Trigonal PbHg2SSe2 from first principles

This crystal was built from MgCd2SSe2 (P3m1; itself made from CdSe by substitution) by replacing Cd by Hg, then replacing Mg by Pb.

How was it computed?
The geometry is from r2SCAN (VASP, 450 eV cutoff) under symmetry constraints. Values from PBEsol (VASP) and the machine-learned potential PET-OMat-S follow a separate relaxation.

Computing times, on virtual CPUs of a shared Intel Xeon server
Method | k-points | One run
r2SCAN (VASP) | 10×10×4 | not given
r2SCAN (GPAW) | 10×10×4 | 2.3 min on 6 CPUs
PBEsol (VASP) | 10×10×4 | not given
r2SCAN+rVV10 (VASP) | 10×10×4 | not given
MS-PBEl (VASP) | 10×10×4 | not given
HSE06 (VASP) | 8×8×4 | not given
PET-OMat-S | n/a | under 1 s on 1 CPU
One run is the wall time to compute the 6-atom cell from scratch, at fixed geometry with those k-points, plus any analysis of its bands, orbitals and charges, which differs between methods. HSE06 (VASP) takes its exact exchange from every second k-point along each axis.

A machine-learned potential finds that this structure, once disturbed, distorts and gains at least 90 meV per atom. The formation energy's elemental references include the S8 molecule. The density of states is a broadened average over interpolated bands, and can be 20% or more from the value at the Fermi level itself.

Where are the atoms?
The crystal is trigonal (P3m1). Its primitive cell in JSON:
{"lattice_angstrom": [[4.1286, 0.0, 0.0], [-2.0643, 3.5755, 0.0], [0.0, 0.0, 9.9681]], "species": ["Pb", "S", "Se", "Se", "Hg", "Hg"], "fractional": [[0.3333, 0.6667, 0.6758], [0.6667, 0.3333, 0.8474], [0.3333, 0.6667, 0.1624], [0.0, 0.0, 0.4887], [0.0, 0.0, 0.0011], [0.6667, 0.3333, 0.3246]]}

What does the calculation predict?
Property | r2SCAN | PBEsol | PET-OMat-S
Formation energy (eV/atom) | −0.283 | −0.241 | −0.184
Volume per atom (Å³) | 24.52 | 23.64 | 25.30
Density of states at E_F (states/eV per atom) | 0.15 | 0.18 | n/a

It has no band gap in r2SCAN. It has none in HSE06 either. In GPAW, r2SCAN gives a formation energy of −0.324 eV/atom.

What is known of its stability?
At 0 K, PET-OMat-S finds it unstable, with imaginary vibration at the zone centre (down to 79i cm⁻¹).